Computed properties of La2FeRuAl6 (P4/mmm)

This crystal was derived from LaRuAl3 (Pm-3m) by making a 1 + 1 superlattice of Ru and Fe (001) planes (on the ordered crystal's own axes).

Our DFT code relaxed the cell in r2SCAN, with our DFT code's soft PAW datasets, plane waves to 500 eV, Gaussian smearing of 0.1 eV. That geometry also served for the hybrid HSE06 (our DFT code). A copy was also relaxed with PBEsol (our DFT code).

Computing times, on virtual CPUs of a shared AMD EPYC server
Method | k-points | One run
r2SCAN (our DFT code) | 7×7×4 | 47 s on 1 CPU
r2SCAN (GPAW) | 7×7×4 | not given
PBEsol (our DFT code) | 7×7×4 | 23 s on 1 CPU
revTPSS (VASP) | 7×7×4 | not given
HSE06 (our DFT code) | 7×7×4 | 75 s on 4 CPUs
One run is the wall time to compute the 10-atom cell from scratch, at fixed geometry with those k-points, plus any analysis of its bands, orbitals and charges, which differs between methods.

The properties listed below are for a state with no moment on Fe. HSE06 tends to make a metal's bands too wide and its moments too large, so a GGA is often nearer to measurement. The density of states is a broadened average over interpolated bands, and can be 20% or more from the value at the Fermi level itself.

The crystal is tetragonal (P4/mmm). Its primitive cell in POSCAR format:
La2FeRuAl6
1.0
4.6413 0 0
0 4.6413 0
0 0 9.2657
Al Fe Ru La
6 1 1 2
Direct
0 0.5 0.25
0 0.5 0.75
0.5 0 0.25
0.5 0 0.75
0.5 0.5 0.0074
0.5 0.5 0.4926
0.5 0.5 0.25
0.5 0.5 0.75
0 0 0.0017
0 0 0.4983

At 0 K, PBEsol finds no imaginary vibration at the zone centre, though the machine-learned potential MACE-MPA-0 finds a vibration that is very soft or unstable.

Property | Method and value
Formation energy (eV/atom) | r2SCAN gives −0.446, PBEsol gives −0.450
Volume per atom (Å³) | r2SCAN gives 19.96, PBEsol gives 19.65
Bulk modulus (GPa) | PBEsol gives 95
Density of states within 0.4 eV of E_F (states/eV per atom) | r2SCAN gives 0.32, HSE06 gives 0.24, PBEsol gives 0.35
Shear modulus (GPa) | PBEsol gives 62
Debye temperature from elasticity (K) | PBEsol gives 430

It has no band gap in r2SCAN. It has none in HSE06 either. N12 in the program VASP disagrees on the density of states within 0.4 eV of E_F, giving 0.48 states/eV per atom.